Relaxed structures: LaNdH6

Biaxial strain was applied to LaNdH6 in the (0001) plane. Positive strain is tensile. Indices refer to the conventional cell of the ordered crystal (R-3m). On the cubic axes of the simpler crystal in which La and Nd aren't told apart, (0001) is of the type {111}. The atoms and the rest of the lattice relaxed, so that the only stress is the imposed one.

LaNdH6 (R-3m), -0.75% biaxial strain in the (0001) plane, spin-polarized, relaxed in LDA (VASP):
{"group": "R-3m", "cell": {"a": 3.761, "c": 18.619}, "sites": [["H", "6c", 0, 0, 0.1268], ["H", "6c", 0, 0, 0.2489], ["H", "6c", 0, 0, 0.3782], ["La", "3a", 0, 0, 0], ["Nd", "3b", 0, 0, 0.5]]}

LaNdH6 (R-3m), +0.75% biaxial strain in the (0001) plane, spin-polarized, relaxed in LDA (VASP):
{"group": "R-3m", "cell": {"a": 3.818, "c": 18.531}, "sites": [["H", "6c", 0, 0, 0.1277], ["H", "6c", 0, 0, 0.2492], ["H", "6c", 0, 0, 0.3771], ["La", "3a", 0, 0, 0], ["Nd", "3b", 0, 0, 0.5]]}

LaNdH6 (R-3m), +1.5% biaxial strain in the (0001) plane, spin-polarized, relaxed in LDA (VASP):
{"group": "R-3m", "cell": {"a": 3.846, "c": 18.494}, "sites": [["H", "6c", 0, 0, 0.1281], ["H", "6c", 0, 0, 0.2493], ["H", "6c", 0, 0, 0.3766], ["La", "3a", 0, 0, 0], ["Nd", "3b", 0, 0, 0.5]]}

LaNdH6 (R-3m), +1.5% biaxial strain in the (0001) plane, other dimensions held, spin-polarized, relaxed in LDA (VASP):
{"group": "R-3m", "cell": {"a": 3.846, "c": 18.575}, "sites": [["H", "6c", 0, 0, 0.1278], ["H", "6c", 0, 0, 0.2494], ["H", "6c", 0, 0, 0.3768], ["La", "3a", 0, 0, 0], ["Nd", "3b", 0, 0, 0.5]]}
